Relaxed structures: AlB2P3

One point defect at a time was put into AlB2P3: B vacancy; P-on-B antisite. The perfect cell has 72 atoms. Its lattice was held, and the atoms relaxed.

A neutral B vacancy in AlB2P3 (Cmc21), 72-atom cell, spin-polarized, relaxed in PBE:
71
Lattice="5.162 8.9409 0 0 0 11.2269 5.1547 -8.9367 5.6135" pbc="T T T"
P 3.422 1.749 2.046
P 5.363 5.121 2.019
P 1.438 -0.828 2.261
Al 3.428 -1.98 2.779
B 5.084 0.971 2.811
B 1.702 1.084 2.812
Al 3.442 3.984 2.781
B 6.86 4.055 2.806
B 5.073 6.937 2.803
P 4.962 -5.117 4.829
P 6.915 -1.738 4.825
P 4.984 0.838 4.822
P 1.768 1.235 4.814
P 6.923 4.215 4.826
P 4.977 6.799 4.826
P 3.701 -2.128 5.106
P 8.901 0.837 5.117
P 3.714 3.82 5.101
B 5.27 -6.923 5.649
B 3.466 -4.054 5.614
Al 6.875 -3.97 5.589
B 8.631 -1.087 5.611
B 5.253 -0.971 5.613
B 3.501 1.9 5.594
Al 6.896 1.985 5.593
B 5.26 4.98 5.614
Al 1.703 -0.984 5.656
P 3.39 -4.215 7.631
P 8.556 -1.239 7.631
P 5.331 -0.844 7.633
P 3.387 1.734 7.578
P 5.327 5.075 7.627
P 5.354 -6.785 7.654
P 6.593 -3.806 7.91
P 1.372 -0.835 7.942
P 6.604 2.137 7.912
B 5.055 -4.974 8.423
Al 3.382 -1.964 8.387
B 6.837 -1.889 8.418
B 5.037 0.969 8.416
Al 8.611 0.989 8.405
Al 3.403 3.904 8.423
B 6.837 4.059 8.419
B 5.021 6.868 8.418
P 4.964 -5.104 10.436
P 6.913 -1.738 10.436
P 4.956 0.845 10.44
P 1.778 1.318 10.439
P 6.916 4.215 10.438
P 4.967 6.79 10.434
P 3.698 -2.13 10.711
P 8.882 0.833 10.728
P 3.724 3.812 10.74
Al 1.703 -0.917 11.133
B 5.253 -6.911 11.213
B 3.46 -4.055 11.223
Al 6.874 -3.963 11.215
B 8.63 -1.091 11.226
B 5.248 -0.968 11.219
Al 6.876 1.984 11.209
B 5.264 4.99 11.232
B 3.474 1.897 11.274
P 5.392 -6.78 13.204
P 3.4 -4.222 13.237
P 8.55 -1.25 13.246
P 5.342 -0.836 13.241
P 6.604 -3.807 13.537
P 6.642 2.129 13.537
B 5.072 -4.99 14.033
B 6.835 -1.886 14.033
Al 8.688 0.982 14.017

A neutral P-on-B antisite in AlB2P3 (Cmc21), 72-atom cell, relaxed in PBE:
72
Lattice="5.162 8.9409 0 0 0 11.2269 5.1547 -8.9367 5.6135" pbc="T T T"
P 3.42 1.75 2.04
P 5.358 5.118 2.021
P 1.425 -0.826 2.284
Al 3.418 -1.962 2.79
B 5.08 0.981 2.8
B 1.7 1.088 2.814
Al 3.432 3.992 2.767
B 6.85 4.064 2.809
B 5.06 6.93 2.805
P 4.955 -5.107 4.829
P 6.9 -1.732 4.82
P 4.992 0.848 4.806
P 1.773 1.236 4.85
P 6.921 4.217 4.822
P 4.969 6.794 4.822
P 3.701 -2.128 5.112
P 8.893 0.823 5.114
P 3.711 3.842 5.079
B 5.232 -6.911 5.636
B 3.462 -4.053 5.614
Al 6.865 -3.957 5.595
B 8.618 -1.098 5.615
Al 1.699 -1.001 5.605
B 5.246 -0.959 5.61
B 3.518 1.932 5.56
Al 6.903 1.989 5.593
B 5.255 4.979 5.598
P 3.666 1.939 7.545
P 3.399 -4.209 7.626
P 8.549 -1.244 7.63
P 5.339 -0.824 7.626
P 5.338 5.043 7.608
P 5.361 -6.781 7.653
P 6.587 -3.798 7.91
P 1.326 -1.063 7.936
P 6.677 2.143 7.919
B 5.054 -4.969 8.416
Al 3.443 -1.994 8.41
B 6.829 -1.884 8.418
B 5.141 0.988 8.426
Al 8.642 0.975 8.408
P 1.793 1.08 8.379
Al 3.419 4.041 8.446
B 6.861 4.058 8.421
B 4.945 6.775 8.43
P 4.959 -5.103 10.425
P 6.908 -1.736 10.433
P 4.98 0.847 10.44
P 6.92 4.218 10.437
P 4.93 6.75 10.436
P 1.775 1.246 10.59
P 3.714 -2.138 10.722
P 8.879 0.822 10.729
P 3.714 3.815 10.746
B 5.24 -6.914 11.191
B 3.464 -4.058 11.226
Al 6.868 -3.962 11.204
B 8.624 -1.099 11.225
Al 1.687 -1.043 11.177
B 5.254 -0.964 11.224
Al 6.895 1.992 11.212
B 5.26 4.971 11.241
B 3.509 1.906 11.253
P 5.218 -6.704 13.187
P 3.378 -4.191 13.242
P 8.529 -1.277 13.239
P 5.333 -0.826 13.238
P 6.575 -3.795 13.528
P 6.626 2.141 13.529
B 5.031 -4.939 14.045
B 6.812 -1.88 14.029
Al 8.595 0.942 14.028
